Relaxed structures: Na4BrCl3

In Na4BrCl3, one Cl atom in 12 was replaced by Se or Te. All runs used one cell of 32 atoms, in which the atoms and the lattice relaxed.

Te substituting for Cl in Na4BrCl3 (Pm-3m), 1 in 12, spin-polarized, relaxed in PBEsol (GPAW):
{"group": "I4/mmm", "cell": {"a": 11.497, "c": 11.485}, "sites": [["Br", "8h", 0.25, 0.25, 0.5], ["Cl", "2a", 0, 0, 0], ["Cl", "4c", 0, 0.5, 0], ["Cl", "16n", 0, 0.254, 0.246], ["Na", "4d", 0, 0.5, 0.25], ["Na", "4e", 0, 0, 0.2369], ["Na", "8f", 0.25, 0.25, 0.25], ["Na", "8i", 0, 0.2502, 0], ["Na", "8j", 0, 0.2669, 0.5], ["Te", "2b", 0, 0, 0.5]]}
